Relaxed structures: GeSi3C3Sn

The amount of P in GeSi3C3Sn was varied, by putting it in place of one Si atom (next to 4 C) in cells of 32 and 16 atoms. In each cell the atoms and the lattice relaxed.

GeSi3C3Sn (Cm), relaxed in PBEsol (GPAW):
{"group": "Cm", "cell": {"a": 12.552, "b": 3.397, "c": 5.891, "beta": 116.13}, "sites": [["C", "2a", 0.0547, 0, 0.7151], ["C", "2a", 0.0585, 0.5, 0.2286], ["C", "2a", 0.3249, 0, 0.6891], ["Ge", "2a", 0.3161, 0.5, 0.122], ["Si", "2a", 0.0161, 0, 0.344], ["Si", "2a", 0.2283, 0, 0.8623], ["Si", "2a", 0.499, 0, 0.8394], ["Sn", "2a", 0.2524, 0.5, 0.4496]]}

P substituting for Si (next to 4 C) in GeSi3C3Sn (Cm), 8.33% P, relaxed in PBEsol (GPAW):
32
Lattice="-2.8269 -3.3959 5.2503 2.8269 -3.3959 -5.2503 10.0394 -3.3959 5.1881" pbc="T T T"
Ge 3.717 -3.396 -2.647
C 6.828 -4.808 -2.321
Si 0.465 -5.106 -0.836
Si 0.465 -1.686 -0.836
Sn 3.339 -3.396 -0.275
C 2.15 -5.137 0.152
C 2.15 -1.655 0.152
C 8.557 -6.792 0.375
C 5.372 -3.396 0.526
C 5.466 -6.792 0.569
Si 11.729 -6.792 1.591
Si 5.346 -5.12 1.579
Si 2.369 -5.198 2.028
Si 2.369 -1.594 2.028
Si 8.746 -6.792 2.245
Ge 1.088 -3.396 2.52
Ge 7.365 -5.041 2.607
C 4.001 -5.38 2.929
C 10.434 -6.792 3.171
Si 4.056 -6.792 4.272
P 4.118 -3.396 4.626
Sn 0.609 -3.396 4.889
Sn 6.918 -8.51 4.972
Sn 6.918 -5.074 4.972
C 5.709 -6.792 5.397
C 8.965 -8.488 5.795
C 8.965 -5.095 5.795
Si 8.99 -6.792 6.846
Si 2.519 -5.067 6.829
Si 5.958 -6.792 7.289
Ge 4.538 -5.147 7.857
C 7.621 -6.792 8.353

P substituting for Si (next to 4 C) in GeSi3C3Sn (Cm), 16.7% P, relaxed in PBEsol (GPAW):
16
Lattice="-3.5548 -1.9383 -5.2723 -6.4257 1.719 0.1639 2.8579 3.1672 -5.1127" pbc="T T T"
Si -1.813 1.316 -8.742
Si -4.786 1.263 -8.184
Ge -6.217 2.911 -7.6
C -3.161 1.4 -7.085
P -3.13 -0.136 -5.873
Si -3.091 3.168 -5.91
Sn -6.666 -0.06 -5.446
Sn -0.213 1.624 -5.413
C -1.479 -0.085 -5.002
C -1.43 3.284 -4.807
C -4.59 -0.07 -4.584
C -4.606 3.267 -4.447
Si -4.628 1.529 -3.488
Si -1.201 -0.298 -3.166
Ge -2.559 1.407 -2.498
C -5.975 1.234 -2.243
